Relaxed structures: Zr2NbIn

The outermost plane of In on both faces of a (110) film of Zr2NbIn was replaced by Al, Sn or Pb. The film has 20 atoms in its cell. They relaxed, at the in-plane lattice that an earlier step gave it.

A (110) film of Zr2NbIn, about 12 Å thick, relaxed in PBEsol:
20
Lattice="6.652 0 0 0 4.9733 0 0 0 22.9467" pbc="T T F"
In 3.326 0 6.39
Zr 1.519 2.487 6.526
Zr 5.133 2.487 6.526
Nb 0 0 6.699
Zr 1.568 0 9.001
Zr 5.084 0 9.001
Nb 0 2.487 8.974
In 3.326 2.487 8.965
Nb 0 0 11.473
In 3.326 0 11.473
Zr 1.555 2.487 11.473
Zr 5.097 2.487 11.473
Zr 1.568 0 13.945
Zr 5.084 0 13.945
Nb 0 2.487 13.973
In 3.326 2.487 13.982
Nb 0 0 16.248
Zr 1.519 2.487 16.42
Zr 5.133 2.487 16.42
In 3.326 0 16.557

A (110) film of Zr2NbIn, about 12 Å thick, with Al for the outermost In, relaxed in PBEsol:
20
Lattice="6.652 0 0 0 4.9733 0 0 0 23.1701" pbc="T T F"
Zr 1.542 2.487 6.637
Zr 5.11 2.487 6.637
Al 3.326 0 6.706
Nb 0 0 6.824
Zr 1.572 0 9.115
Zr 5.08 0 9.115
Nb 0 2.487 9.08
In 3.326 2.487 9.074
Nb 0 0 11.585
In 3.326 0 11.585
Zr 1.557 2.487 11.585
Zr 5.095 2.487 11.585
Zr 1.572 0 14.055
Zr 5.08 0 14.055
Nb 0 2.487 14.09
In 3.326 2.487 14.096
Nb 0 0 16.346
Al 3.326 0 16.464
Zr 1.542 2.487 16.533
Zr 5.11 2.487 16.533

A (110) film of Zr2NbIn, about 12 Å thick, with Sn for the outermost In, relaxed in PBEsol:
20
Lattice="6.652 0 0 0 4.9733 0 0 0 23.1701" pbc="T T F"
Sn 3.326 0 6.365
Zr 1.584 2.487 6.665
Zr 5.068 2.487 6.665
Nb 0 0 6.787
Zr 1.58 0 9.093
Zr 5.072 0 9.093
Nb 0 2.487 9.091
In 3.326 2.487 9.132
Nb 0 0 11.585
In 3.326 0 11.585
Zr 1.54 2.487 11.585
Zr 5.112 2.487 11.585
In 3.326 2.487 14.038
Zr 1.58 0 14.077
Zr 5.072 0 14.077
Nb 0 2.487 14.079
Nb 0 0 16.383
Zr 1.584 2.487 16.505
Zr 5.068 2.487 16.505
Sn 3.326 0 16.806

A (110) film of Zr2NbIn, about 12 Å thick, with Pb for the outermost In, relaxed in PBEsol:
20
Lattice="6.652 0 0 0 4.9733 0 0 0 23.1701" pbc="T T F"
Pb 3.326 0 6.197
Zr 1.578 2.487 6.681
Zr 5.074 2.487 6.681
Nb 0 0 6.789
Zr 1.58 0 9.09
Zr 5.072 0 9.09
Nb 0 2.487 9.092
In 3.326 2.487 9.128
Nb 0 0 11.585
In 3.326 0 11.585
Zr 1.538 2.487 11.585
Zr 5.114 2.487 11.585
In 3.326 2.487 14.042
Zr 1.58 0 14.08
Zr 5.072 0 14.08
Nb 0 2.487 14.078
Nb 0 0 16.381
Zr 1.578 2.487 16.489
Zr 5.074 2.487 16.489
Pb 3.326 0 16.973
